Crystal record: Mg2Hg2SSe3 (P3m1)

Mg2Hg2SSe3 was derived from Mg2Cd2SSe3 (P3m1; itself made from CdSe by substitution) by replacing Cd by Hg.

Method
The geometry is from HSE06 (VASP, 450 eV cutoff) under symmetry constraints. Values from r2SCAN (VASP) and the machine-learned potential MACE-MPA-0 follow a separate relaxation.

Computing times, on virtual CPUs of a shared Intel Xeon server
Method | k-points | One run
HSE06 (VASP) | 3×3×1 | not given
r2SCAN (VASP) | 7×7×2 | not given
GLLB-SC (GPAW) | 7×7×2 | 65 s on 2 CPUs
MS1 (VASP) | 7×7×2 | not given
HSE12 (VASP) | 4×4×1 | not given
MACE-MPA-0 | n/a | under 1 s on 1 CPU
One run is the wall time to compute the 8-atom cell from scratch, at fixed geometry with those k-points, plus any analysis of its bands, orbitals and charges, which differs between methods. Semilocal runs correct the energies, forces and stresses of HSE06 (VASP) for a coarse k-mesh, and a single run's time leaves them out.

Spin-orbit coupling is left out of the properties listed below, though the crystal holds Hg. The formation energy's elemental references include the S8 molecule. The HSE06 k-mesh is coarse, which can put its gap about 0.1 eV off.

Structure
data_Mg2Hg2SSe3
_symmetry_space_group_name_H-M 'P3m1'
_symmetry_Int_Tables_number 156
_cell_length_a 4.256
_cell_length_b 4.256
_cell_length_c 13.772
_cell_angle_alpha 90
_cell_angle_beta 90
_cell_angle_gamma 120
loop_
_atom_site_label
_atom_site_fract_x
_atom_site_fract_y
_atom_site_fract_z
Mg1 0.6667 0.3333 0.7554
Mg2 0.3333 0.6667 0.0013
S1 0.3333 0.6667 0.1797
Se1 0.6667 0.3333 0.4326
Se2 0.6667 0.3333 0.9424
Se3 0.3333 0.6667 0.6981
Hg1 0.6667 0.3333 0.2381
Hg2 0.3333 0.6667 0.5042

Stability
At 0 K, PBEsol in the program VASP finds no imaginary vibration at the zone centre.

Properties
Property | HSE06 | r2SCAN | MACE-MPA-0
Band gap (eV) | 1.02 | 0.48 | n/a
Formation energy (eV/atom) | −0.849 | −0.849 | −0.727
Volume per atom (Å³) | 27.00 | 27.02 | 28.12
Bulk modulus (GPa) | 52 | 52 | 42

In HSE06 the gap is direct; the valence edge is mainly Se p. All-electron PBEsol in the program FLEUR disagrees on the band gap, giving 0.07 eV. Local-orbital PBEsol+D3(BJ) in the program GPAW disagrees on the band gap, giving 0.07 eV.